Computed properties of Pd5AuBi4 (Immm)

Pd5AuBi4 was built from Pd5AuSn4 (Immm) by replacing Sn by Bi.

How was it computed?
r2SCAN: meta-GGA DFT (VASP), gave the structure
PBEsol: plane-wave DFT (VASP), relaxed for itself
MACE-MPA-0: machine-learned potential, relaxed for itself

Computing times, on virtual CPUs of a shared Intel Xeon server
Method | k-points | One run
r2SCAN (VASP) | 9×9×9 | 3.5 min on 12 CPUs
PBEsol (VASP) | 9×9×9 | 2.2 min on 8 CPUs
TM (VASP) | 9×9×9 | 3.7 min on 12 CPUs
MACE-MPA-0 | n/a | under 1 s on 1 CPU
One run is the wall time to compute the 10-atom cell from scratch, at fixed geometry with those k-points, plus any analysis of its bands, orbitals and charges, which differs between methods.

A machine-learned potential finds that this structure, once disturbed, distorts and gains at least 14 meV per atom. The density of states is a broadened average over interpolated bands, and can be 20% or more from the value at the Fermi level itself.

Where are the atoms?
data_Pd5AuBi4
_symmetry_space_group_name_H-M 'Immm'
_symmetry_Int_Tables_number 71
_cell_length_a 3.906
_cell_length_b 8.72
_cell_length_c 12.525
_cell_angle_alpha 90
_cell_angle_beta 90
_cell_angle_gamma 90
loop_
_atom_site_label
_atom_site_fract_x
_atom_site_fract_y
_atom_site_fract_z
Pd1 0 0 0
Pd2 0 0.1953 0.1721
Bi1 0.5 0.2416 0
Bi2 0 0.5 0.2408
Au1 0 0.5 0

What does the calculation predict?
Formation energy (eV/atom): r2SCAN gives −0.163, PBEsol gives −0.184, MACE-MPA-0 gives −0.207
Volume per atom (Å³): r2SCAN gives 21.33, PBEsol gives 20.68, MACE-MPA-0 gives 21.73
Bulk modulus (GPa): MACE-MPA-0 gives 85
Density of states at E_F (states/eV per atom): r2SCAN gives 0.47, PBEsol gives 0.48

It has no band gap in r2SCAN, and the states at the Fermi level are mainly Pd d and Bi p.

What is known of its stability?
At 0 K, MACE-MPA-0 finds a vibration that is very soft or unstable.